Relaxed structures: CuAlS2

Films of CuAlS2 with (110) faces were cut to different thicknesses. Each has the bulk's composition, and bare surfaces. The in-plane lattice was held at the bulk's, and all atoms relaxed.

The (110) surface of CuAlS2 (I-42d), 3.7 Å film, relaxed in r2SCAN (VASP):
8
Lattice="6.4338 0.0185 0 -2.0967 6.0826 0 0 0 14.8758" pbc="T T F"
S 3.961 3.928 6.108
S 2.114 0.853 6.595
Al -1.741 5.697 7.151
Cu 2.208 3.24 7.256
Cu -1.009 3.23 7.619
Al 1.476 5.707 7.724
S 5.331 0.862 8.28
S 0.744 3.919 8.768

The (110) surface of CuAlS2 (I-42d), 3.7 Å film, relaxed in PBEsol (GPAW):
8
Lattice="6.4293 0.001 0 -2.1118 6.0726 0 0 0 14.8758" pbc="T T F"
S 3.911 3.92 6.126
S 2.132 0.879 6.584
Al -1.715 5.682 7.195
Cu 2.171 3.185 7.266
Cu -1.043 3.184 7.609
Al 1.5 5.682 7.681
S 5.347 0.879 8.292
S 0.697 3.919 8.75

The (110) surface of CuAlS2 (I-42d), 5.6 Å film, relaxed in r2SCAN (VASP):
12
Lattice="6.4338 0.0185 0 -2.0967 6.0826 0 0 0 16.7349" pbc="T T F"
S 4.267 3.846 6.19
S 2.115 0.742 6.496
Al -1.872 5.79 7.049
Cu 2.429 2.966 7.06
S 5.243 0.949 8.275
Al 3.167 0.045 8.367
Cu 4.884 3.416 8.367
S 0.898 3.87 8.46
Al 2.518 2.935 9.686
Cu -1.932 5.865 9.675
S 2.163 0.809 10.239
S 4.275 3.857 10.545

The (110) surface of CuAlS2 (I-42d), 5.6 Å film, relaxed in PBEsol (GPAW):
12
Lattice="6.4293 0.001 0 -2.1118 6.0726 0 0 0 16.7349" pbc="T T F"
S 4.258 3.809 6.197
S 2.113 0.749 6.478
Cu 2.417 2.944 7.06
Al -1.889 5.778 7.078
S 5.235 0.958 8.308
Al 3.15 0.046 8.367
Cu 4.898 3.375 8.367
S 0.862 3.85 8.427
Al 2.51 2.923 9.657
Cu -1.939 5.859 9.675
S 2.146 0.795 10.256
S 4.278 3.837 10.538

The (110) surface of CuAlS2 (I-42d), 7.4 Å film, relaxed in r2SCAN (VASP):
16
Lattice="6.4338 0.0185 0 -2.0967 6.0826 0 0 0 18.594" pbc="T T F"
S 4.261 3.834 6.145
S 2.103 0.726 6.48
Cu 2.439 2.921 6.987
Al -1.867 5.747 7.036
Cu 5.178 3.312 8.162
Al 3.179 0.067 8.327
S 5.294 0.883 8.343
S 1.025 3.881 8.424
S 2.073 0.839 10.17
Al 2.131 3.108 10.267
S 4.246 3.925 10.251
Cu 6.226 0.271 10.432
Al -0.818 2.706 11.558
Cu 1.391 5.962 11.607
S 1.055 3.768 12.114
S 5.31 0.793 12.449

The (110) surface of CuAlS2 (I-42d), 7.4 Å film, relaxed in PBEsol (GPAW):
16
Lattice="6.4293 0.001 0 -2.1118 6.0726 0 0 0 18.594" pbc="T T F"
S 4.255 3.799 6.149
S 2.104 0.73 6.481
Cu 2.455 2.895 7.029
Al -1.872 5.724 7.095
Cu 5.154 3.285 8.177
Al 3.168 0.067 8.344
S 5.287 0.9 8.373
S 0.991 3.857 8.401
S 2.047 0.821 10.193
S 4.231 3.937 10.221
Al 2.112 3.103 10.25
Cu 6.21 0.249 10.417
Al -0.817 2.688 11.499
Cu 1.399 5.932 11.565
S 1.048 3.766 12.113
S 5.311 0.763 12.445
